Crystal record: Ir4Pd4GeSi7 (Pm)

The starting structure is that of PdSi (Pnma), with 1/2 of the Pd replaced by Ir and 1/8 of the Si replaced by Ge in one ordered arrangement.

We optimised the atoms and lattice with plane-wave r2SCAN in VASP, keeping the symmetry. For comparison we relaxed it with PBE (VASP) and the machine-learned potential PET-OMat-S.

Computing times, on virtual CPUs of a shared server
Method | k-points | One run
r2SCAN (VASP) | 5×9×3 | not given
r2SCAN (GPAW) | 5×9×3 | 9.4 min on 8 CPUs
PBE (VASP) | 5×9×3 | not given
SCAN (VASP) | 5×9×3 | not given
PET-OMat-S | n/a | under 1 s on 1 CPU
One run is the wall time to compute the 16-atom cell from scratch, at fixed geometry with those k-points, plus any analysis of its bands, orbitals and charges, which differs between methods.

The density of states is a broadened average over interpolated bands, and can be 20% or more from the value at the Fermi level itself. The k-mesh alone can make changes of about 3% in the density of states, so its trend here is hardly resolved.

Property | Method and value
Formation energy (eV/atom) | r2SCAN gives −0.639, PBE gives −0.618, PET-OMat-S gives −0.612
Volume per atom (Å³) | r2SCAN gives 14.74, PBE gives 14.97, PET-OMat-S gives 15.01
Bulk modulus (GPa) | PET-OMat-S gives 173
Density of states within 0.4 eV of E_F (states/eV per atom) | r2SCAN gives 0.21, PBE gives 0.26

It has no band gap in r2SCAN, and the states at the Fermi level are mainly Ir d and Pd d.

At 0 K, PET-OMat-S finds it unstable, with imaginary vibration in a supercell of 64 atoms (down to 32i cm⁻¹).

Monoclinic, Pm (No. 6), with a = 6.099 Å, b = 3.528 Å, c = 10.956 Å, β = 90.4°
Si 1b (0.076, 1/2, 0.3355), 1a (0.925, 0, 0.1542), 1b (0.420, 1/2, 0.0863), 1a (0.578, 0, 0.4075), 1b (0.084, 1/2, 0.8530), 1b (0.432, 1/2, 0.5885), 1a (0.577, 0, 0.9220)
Ge 1a (0.918, 0, 0.6541)
Pd 1b (0.692, 1/2, 0.2482), 1a (0.203, 0, 1/2), 1b (0.694, 1/2, 0.7543), 1a (0.310, 0, 0.7493)
Ir 1a (0.292, 0, 0.2514), 1b (0.800, 1/2, 0.0019), 1b (0.798, 1/2, 0.4956), 1a (0.201, 0, 0.9982)